Relaxed structures: ZrPt2S3Se3

In ZrPt2S3Se3, every Zr atom was replaced by Ti or Sn. Each began in the structure of ZrPt2S3Se3, and the atoms and the lattice relaxed within its symmetry.

ZrPt2S3Se3 (P3m1), relaxed in HSE06+D3 (VASP):
{"group": "P3m1", "cell": {"a": 3.642, "c": 16.77}, "sites": [["Pt", "1a", 0, 0, 0.3358], ["Pt", "1a", 0, 0, 0.6629], ["S", "1b", "1/3", "2/3", 0.0906], ["S", "1b", "1/3", "2/3", 0.7331], ["S", "1c", "2/3", "1/3", 0.2656], ["Se", "1b", "1/3", "2/3", 0.413], ["Se", "1c", "2/3", "1/3", 0.5857], ["Se", "1c", "2/3", "1/3", 0.9077], ["Zr", "1a", 0, 0, 0.0057]]}

ZrPt2S3Se3 (P3m1), relaxed in rev-vdW-DF2 (VASP):
{"group": "P3m1", "cell": {"a": 3.678, "c": 16.234}, "sites": [["Pt", "1a", 0, 0, 0.3361], ["Pt", "1a", 0, 0, 0.6628], ["S", "1b", "1/3", "2/3", 0.0938], ["S", "1b", "1/3", "2/3", 0.7369], ["S", "1c", "2/3", "1/3", 0.262], ["Se", "1b", "1/3", "2/3", 0.4174], ["Se", "1c", "2/3", "1/3", 0.5814], ["Se", "1c", "2/3", "1/3", 0.9036], ["Zr", "1a", 0, 0, 0.006]]}

TiPt2S3Se3 (P3m1), relaxed in HSE06+D3 (VASP):
{"group": "P3m1", "cell": {"a": 3.567, "c": 16.923}, "sites": [["Pt", "1a", 0, 0, 0.3278], ["Pt", "1a", 0, 0, 0.6697], ["S", "1b", "1/3", "2/3", 0.0833], ["S", "1b", "1/3", "2/3", 0.7414], ["S", "1c", "2/3", "1/3", 0.2561], ["Se", "1b", "1/3", "2/3", 0.4072], ["Se", "1c", "2/3", "1/3", 0.5903], ["Se", "1c", "2/3", "1/3", 0.9167], ["Ti", "1a", 0, 0, 0.0074]]}

TiPt2S3Se3 (P3m1), relaxed in rev-vdW-DF2 (VASP):
{"group": "P3m1", "cell": {"a": 3.605, "c": 16.23}, "sites": [["Pt", "1a", 0, 0, 0.3269], ["Pt", "1a", 0, 0, 0.6722], ["S", "1b", "1/3", "2/3", 0.0858], ["S", "1b", "1/3", "2/3", 0.7482], ["S", "1c", "2/3", "1/3", 0.2508], ["Se", "1b", "1/3", "2/3", 0.4114], ["Se", "1c", "2/3", "1/3", 0.5874], ["Se", "1c", "2/3", "1/3", 0.9106], ["Ti", "1a", 0, 0, 0.0066]]}

SnPt2S3Se3 (P3m1), relaxed in HSE06+D3 (VASP):
{"group": "P3m1", "cell": {"a": 3.65, "c": 16.816}, "sites": [["Pt", "1a", 0, 0, 0.3364], ["Pt", "1a", 0, 0, 0.6608], ["S", "1b", "1/3", "2/3", 0.0925], ["S", "1b", "1/3", "2/3", 0.7307], ["S", "1c", "2/3", "1/3", 0.2666], ["Se", "1b", "1/3", "2/3", 0.4131], ["Se", "1c", "2/3", "1/3", 0.5841], ["Se", "1c", "2/3", "1/3", 0.9101], ["Sn", "1a", 0, 0, 0.0058]]}

SnPt2S3Se3 (P3m1), relaxed in rev-vdW-DF2 (VASP):
{"group": "P3m1", "cell": {"a": 3.708, "c": 16.037}, "sites": [["Pt", "1a", 0, 0, 0.3357], ["Pt", "1a", 0, 0, 0.6602], ["S", "1b", "1/3", "2/3", 0.1001], ["S", "1b", "1/3", "2/3", 0.7344], ["S", "1c", "2/3", "1/3", 0.2617], ["Se", "1b", "1/3", "2/3", 0.417], ["Se", "1c", "2/3", "1/3", 0.5788], ["Se", "1c", "2/3", "1/3", 0.9048], ["Sn", "1a", 0, 0, 0.0073]]}

SnPt2S3Se3 (P3m1), relaxed in r2SCAN+D3(BJ) (VASP):
{"group": "P3m1", "cell": {"a": 3.667, "c": 16.587}, "sites": [["Pt", "1a", 0, 0, 0.3342], ["Pt", "1a", 0, 0, 0.6623], ["S", "1b", "1/3", "2/3", 0.0949], ["S", "1b", "1/3", "2/3", 0.7341], ["S", "1c", "2/3", "1/3", 0.2626], ["Se", "1b", "1/3", "2/3", 0.4129], ["Se", "1c", "2/3", "1/3", 0.5837], ["Se", "1c", "2/3", "1/3", 0.9088], ["Sn", "1a", 0, 0, 0.0065]]}

TiPt2S3Se3 (P3m1), held on the lattice of ZrPt2S3Se3, relaxed in HSE06+D3 (VASP):
{"group": "P3m1", "cell": {"a": 3.642, "c": 16.774}, "sites": [["Pt", "1a", 0, 0, 0.3311], ["Pt", "1a", 0, 0, 0.6669], ["S", "1b", "1/3", "2/3", 0.0817], ["S", "1b", "1/3", "2/3", 0.7371], ["S", "1c", "2/3", "1/3", 0.2609], ["Se", "1b", "1/3", "2/3", 0.4085], ["Se", "1c", "2/3", "1/3", 0.5894], ["Se", "1c", "2/3", "1/3", 0.9171], ["Ti", "1a", 0, 0, 0.0072]]}

TiPt2S3Se3 (P3m1), held on the lattice of ZrPt2S3Se3, relaxed in rev-vdW-DF2 (VASP):
{"group": "P3m1", "cell": {"a": 3.678, "c": 16.233}, "sites": [["Pt", "1a", 0, 0, 0.33], ["Pt", "1a", 0, 0, 0.6697], ["S", "1b", "1/3", "2/3", 0.0833], ["S", "1b", "1/3", "2/3", 0.7438], ["S", "1c", "2/3", "1/3", 0.2557], ["Se", "1b", "1/3", "2/3", 0.4118], ["Se", "1c", "2/3", "1/3", 0.5876], ["Se", "1c", "2/3", "1/3", 0.9116], ["Ti", "1a", 0, 0, 0.0065]]}

TiPt2S3Se3 (P3m1), held on the lattice of ZrPt2S3Se3, relaxed in r2SCAN+D3(BJ) (VASP):
{"group": "P3m1", "cell": {"a": 3.658, "c": 16.558}, "sites": [["Pt", "1a", 0, 0, 0.3285], ["Pt", "1a", 0, 0, 0.6693], ["S", "1b", "1/3", "2/3", 0.0832], ["S", "1b", "1/3", "2/3", 0.7415], ["S", "1c", "2/3", "1/3", 0.2563], ["Se", "1b", "1/3", "2/3", 0.408], ["Se", "1c", "2/3", "1/3", 0.5898], ["Se", "1c", "2/3", "1/3", 0.9157], ["Ti", "1a", 0, 0, 0.0076]]}
